Relaxed structures: LiMgLa2Ru2Si4

Biaxial strain was applied to LiMgLa2Ru2Si4 in the (001) plane. Positive strain is tensile. Indices refer to the conventional cell of the ordered crystal (C222). On the tetragonal axes of the simpler crystal in which Li and Mg aren't told apart, (001) is of the type {110}. The atoms and the rest of the lattice relaxed, so that the only stress is the imposed one.

LiMgLa2Ru2Si4 (C222), relaxed in vdW-DF2 (VASP):
{"group": "C222", "cell": {"a": 6.043, "b": 10.833, "c": 6.039}, "sites": [["La", "4k", 0.25, 0.25, 0.7481], ["Li", "2c", 0, 0.5, 0.5], ["Mg", "2a", 0, 0, 0], ["Ru", "2b", 0, 0.5, 0], ["Ru", "2d", 0, 0, 0.5], ["Si", "8l", 0.2433, 0.3718, 0.2573]]}

LiMgLa2Ru2Si4 (C222), relaxed in r2SCAN+SOC (our DFT code):
{"group": "C222", "cell": {"a": 5.947, "b": 10.423, "c": 5.946}, "sites": [["La", "4k", 0.25, 0.25, 0.747], ["Li", "2c", 0, 0.5, 0.5], ["Mg", "2a", 0, 0, 0], ["Ru", "2b", 0, 0.5, 0], ["Ru", "2d", 0, 0, 0.5], ["Si", "8l", 0.2427, 0.3725, 0.258]]}

LiMgLa2Ru2Si4 (C222), relaxed in HSE06 (our DFT code):
{"group": "C222", "cell": {"a": 5.921, "b": 10.379, "c": 5.916}, "sites": [["La", "4k", 0.25, 0.25, 0.7472], ["Li", "2c", 0, 0.5, 0.5], ["Mg", "2a", 0, 0, 0], ["Ru", "2b", 0, 0.5, 0], ["Ru", "2d", 0, 0, 0.5], ["Si", "8l", 0.2422, 0.3733, 0.2591]]}

LiMgLa2Ru2Si4 (C222), -1.5% biaxial strain in the (001) plane, relaxed in r2SCAN (our DFT code):
{"group": "C222", "cell": {"a": 5.859, "b": 10.265, "c": 6.024}, "sites": [["La", "4k", 0.25, 0.25, 0.7463], ["Li", "2c", 0, 0.5, 0.5], ["Mg", "2a", 0, 0, 0], ["Ru", "2b", 0, 0.5, 0], ["Ru", "2d", 0, 0, 0.5], ["Si", "8l", 0.2427, 0.3725, 0.2583]]}

LiMgLa2Ru2Si4 (C222), -1.5% biaxial strain in the (001) plane, relaxed in PBEsol (our DFT code):
{"group": "C222", "cell": {"a": 5.791, "b": 10.219, "c": 5.953}, "sites": [["La", "4k", 0.25, 0.25, 0.7474], ["Li", "2c", 0, 0.5, 0.5], ["Mg", "2a", 0, 0, 0], ["Ru", "2b", 0, 0.5, 0], ["Ru", "2d", 0, 0, 0.5], ["Si", "8l", 0.2416, 0.3712, 0.2598]]}

LiMgLa2Ru2Si4 (C222), -1.5% biaxial strain in the (001) plane, relaxed in vdW-DF2 (VASP):
{"group": "C222", "cell": {"a": 5.953, "b": 10.666, "c": 6.122}, "sites": [["La", "4k", 0.25, 0.25, 0.7455], ["Li", "2c", 0, 0.5, 0.5], ["Mg", "2a", 0, 0, 0], ["Ru", "2b", 0, 0.5, 0], ["Ru", "2d", 0, 0, 0.5], ["Si", "8l", 0.2432, 0.3714, 0.2572]]}

LiMgLa2Ru2Si4 (C222), -1.5% biaxial strain in the (001) plane, relaxed in HSE06 (our DFT code):
{"group": "C222", "cell": {"a": 5.832, "b": 10.223, "c": 5.996}, "sites": [["La", "4k", 0.25, 0.25, 0.7464], ["Li", "2c", 0, 0.5, 0.5], ["Mg", "2a", 0, 0, 0], ["Ru", "2b", 0, 0.5, 0], ["Ru", "2d", 0, 0, 0.5], ["Si", "8l", 0.2421, 0.3734, 0.2596]]}

LiMgLa2Ru2Si4 (C222), +1.5% biaxial strain in the (001) plane, relaxed in r2SCAN (our DFT code):
{"group": "C222", "cell": {"a": 6.037, "b": 10.577, "c": 5.877}, "sites": [["La", "4k", 0.25, 0.25, 0.7476], ["Li", "2c", 0, 0.5, 0.5], ["Mg", "2a", 0, 0, 0], ["Ru", "2b", 0, 0.5, 0], ["Ru", "2d", 0, 0, 0.5], ["Si", "8l", 0.2427, 0.3731, 0.2577]]}

LiMgLa2Ru2Si4 (C222), +1.5% biaxial strain in the (001) plane, relaxed in PBEsol (our DFT code):
{"group": "C222", "cell": {"a": 5.967, "b": 10.53, "c": 5.809}, "sites": [["La", "4k", 0.25, 0.25, 0.749], ["Li", "2c", 0, 0.5, 0.5], ["Mg", "2a", 0, 0, 0], ["Ru", "2b", 0, 0.5, 0], ["Ru", "2d", 0, 0, 0.5], ["Si", "8l", 0.2416, 0.3714, 0.2592]]}

LiMgLa2Ru2Si4 (C222), +1.5% biaxial strain in the (001) plane, relaxed in vdW-DF2 (VASP):
{"group": "C222", "cell": {"a": 6.134, "b": 10.99, "c": 5.969}, "sites": [["La", "4k", 0.25, 0.25, 0.7483], ["Li", "2c", 0, 0.5, 0.5], ["Mg", "2a", 0, 0, 0], ["Ru", "2b", 0, 0.5, 0], ["Ru", "2d", 0, 0, 0.5], ["Si", "8l", 0.2429, 0.3729, 0.257]]}

LiMgLa2Ru2Si4 (C222), +1.5% biaxial strain in the (001) plane, relaxed in HSE06 (our DFT code):
{"group": "C222", "cell": {"a": 6.01, "b": 10.534, "c": 5.847}, "sites": [["La", "4k", 0.25, 0.25, 0.7478], ["Li", "2c", 0, 0.5, 0.5], ["Mg", "2a", 0, 0, 0], ["Ru", "2b", 0, 0.5, 0], ["Ru", "2d", 0, 0, 0.5], ["Si", "8l", 0.2421, 0.3738, 0.2588]]}

LiMgLa2Ru2Si4 (C222), +3% biaxial strain in the (001) plane, relaxed in r2SCAN (our DFT code):
{"group": "C222", "cell": {"a": 6.127, "b": 10.734, "c": 5.813}, "sites": [["La", "4k", 0.25, 0.25, 0.748], ["Li", "2c", 0, 0.5, 0.5], ["Mg", "2a", 0, 0, 0], ["Ru", "2b", 0, 0.5, 0], ["Ru", "2d", 0, 0, 0.5], ["Si", "8l", 0.2424, 0.3744, 0.2576]]}

LiMgLa2Ru2Si4 (C222), +3% biaxial strain in the (001) plane, relaxed in PBEsol (our DFT code):
{"group": "C222", "cell": {"a": 6.056, "b": 10.685, "c": 5.746}, "sites": [["La", "4k", 0.25, 0.25, 0.7496], ["Li", "2c", 0, 0.5, 0.5], ["Mg", "2a", 0, 0, 0], ["Ru", "2b", 0, 0.5, 0], ["Ru", "2d", 0, 0, 0.5], ["Si", "8l", 0.2415, 0.3722, 0.2589]]}

LiMgLa2Ru2Si4 (C222), +3% biaxial strain in the (001) plane, relaxed in vdW-DF2 (VASP):
{"group": "C222", "cell": {"a": 6.225, "b": 11.153, "c": 5.9}, "sites": [["La", "4k", 0.25, 0.25, 0.7484], ["Li", "2c", 0, 0.5, 0.5], ["Mg", "2a", 0, 0, 0], ["Ru", "2b", 0, 0.5, 0], ["Ru", "2d", 0, 0, 0.5], ["Si", "8l", 0.2423, 0.375, 0.2569]]}

LiMgLa2Ru2Si4 (C222), +3% biaxial strain in the (001) plane, relaxed in r2SCAN+SOC (our DFT code):
{"group": "C222", "cell": {"a": 6.126, "b": 10.736, "c": 5.815}, "sites": [["La", "4k", 0.25, 0.25, 0.7479], ["Li", "2c", 0, 0.5, 0.5], ["Mg", "2a", 0, 0, 0], ["Ru", "2b", 0, 0.5, 0], ["Ru", "2d", 0, 0, 0.5], ["Si", "8l", 0.2424, 0.3743, 0.2575]]}

LiMgLa2Ru2Si4 (C222), +3% biaxial strain in the (001) plane, relaxed in HSE06 (our DFT code):
{"group": "C222", "cell": {"a": 6.098, "b": 10.69, "c": 5.782}, "sites": [["La", "4k", 0.25, 0.25, 0.7481], ["Li", "2c", 0, 0.5, 0.5], ["Mg", "2a", 0, 0, 0], ["Ru", "2b", 0, 0.5, 0], ["Ru", "2d", 0, 0, 0.5], ["Si", "8l", 0.2417, 0.3751, 0.2587]]}

LiMgLa2Ru2Si4 (C222), +3% biaxial strain in the (001) plane, other dimensions held, relaxed in r2SCAN (our DFT code):
{"group": "C222", "cell": {"a": 6.127, "b": 10.734, "c": 5.946}, "sites": [["La", "4k", 0.25, 0.25, 0.7464], ["Li", "2c", 0, 0.5, 0.5], ["Mg", "2a", 0, 0, 0], ["Ru", "2b", 0, 0.5, 0], ["Ru", "2d", 0, 0, 0.5], ["Si", "8l", 0.2427, 0.3751, 0.2573]]}

LiMgLa2Ru2Si4 (C222), +3% biaxial strain in the (001) plane, other dimensions held, relaxed in PBEsol (our DFT code):
{"group": "C222", "cell": {"a": 6.056, "b": 10.685, "c": 5.876}, "sites": [["La", "4k", 0.25, 0.25, 0.748], ["Li", "2c", 0, 0.5, 0.5], ["Mg", "2a", 0, 0, 0], ["Ru", "2b", 0, 0.5, 0], ["Ru", "2d", 0, 0, 0.5], ["Si", "8l", 0.2419, 0.3728, 0.2585]]}

LiMgLa2Ru2Si4 (C222), +3% biaxial strain in the (001) plane, other dimensions held, relaxed in vdW-DF2 (VASP):
{"group": "C222", "cell": {"a": 6.225, "b": 11.153, "c": 6.042}, "sites": [["La", "4k", 0.25, 0.25, 0.7481], ["Li", "2c", 0, 0.5, 0.5], ["Mg", "2a", 0, 0, 0], ["Ru", "2b", 0, 0.5, 0], ["Ru", "2d", 0, 0, 0.5], ["Si", "8l", 0.2428, 0.376, 0.2568]]}

LiMgLa2Ru2Si4 (C222), +3% biaxial strain in the (001) plane, other dimensions held, relaxed in HSE06 (our DFT code):
{"group": "C222", "cell": {"a": 6.098, "b": 10.69, "c": 5.916}, "sites": [["La", "4k", 0.25, 0.25, 0.7464], ["Li", "2c", 0, 0.5, 0.5], ["Mg", "2a", 0, 0, 0], ["Ru", "2b", 0, 0.5, 0], ["Ru", "2d", 0, 0, 0.5], ["Si", "8l", 0.242, 0.3761, 0.2585]]}
